Relaxed structures: Ba2Mg2Sb2O

In Ba2Mg2Sb2O, every Sb atom was replaced by P, As or Bi. Each began in the structure of Ba2Mg2Sb2O, and the atoms and the lattice relaxed within its symmetry.

Ba2Mg2P2O (P63/mmc), relaxed in PBEsol (VASP):
{"group": "P6_3/mmc", "cell": {"a": 4.424, "c": 19.075}, "sites": [["Ba", "2a", 0, 0, 0], ["Ba", "2b", 0, 0, 0.25], ["Mg", "4f", "1/3", "2/3", 0.144], ["O", "2c", "1/3", "2/3", 0.25], ["P", "4f", "1/3", "2/3", 0.6085]]}

Ba2Mg2As2O (P63/mmc), relaxed in PBEsol (VASP):
{"group": "P6_3/mmc", "cell": {"a": 4.514, "c": 19.314}, "sites": [["As", "4f", "1/3", "2/3", 0.6086], ["Ba", "2a", 0, 0, 0], ["Ba", "2b", 0, 0, 0.25], ["Mg", "4f", "1/3", "2/3", 0.1461], ["O", "2c", "1/3", "2/3", 0.25]]}

Ba2Mg2Bi2O (P63/mmc), relaxed in PBEsol (VASP):
{"group": "P6_3/mmc", "cell": {"a": 4.819, "c": 20.134}, "sites": [["Ba", "2a", 0, 0, 0], ["Ba", "2b", 0, 0, 0.25], ["Bi", "4f", "1/3", "2/3", 0.6093], ["Mg", "4f", "1/3", "2/3", 0.1528], ["O", "2c", "1/3", "2/3", 0.25]]}

Ba2Mg2As2O (P63/mmc), held on the lattice of Ba2Mg2Sb2O, relaxed in r2SCAN (VASP):
{"group": "P6_3/mmc", "cell": {"a": 4.79, "c": 20.208}, "sites": [["As", "4f", "1/3", "2/3", 0.6126], ["Ba", "2a", 0, 0, 0], ["Ba", "2b", 0, 0, 0.25], ["Mg", "4f", "1/3", "2/3", 0.1509], ["O", "2c", "1/3", "2/3", 0.25]]}

Ba2Mg2As2O (P63/mmc), held on the lattice of Ba2Mg2Sb2O, relaxed in PBEsol (VASP):
{"group": "P6_3/mmc", "cell": {"a": 4.748, "c": 19.924}, "sites": [["As", "4f", "1/3", "2/3", 0.6104], ["Ba", "2a", 0, 0, 0], ["Ba", "2b", 0, 0, 0.25], ["Mg", "4f", "1/3", "2/3", 0.1491], ["O", "2c", "1/3", "2/3", 0.25]]}
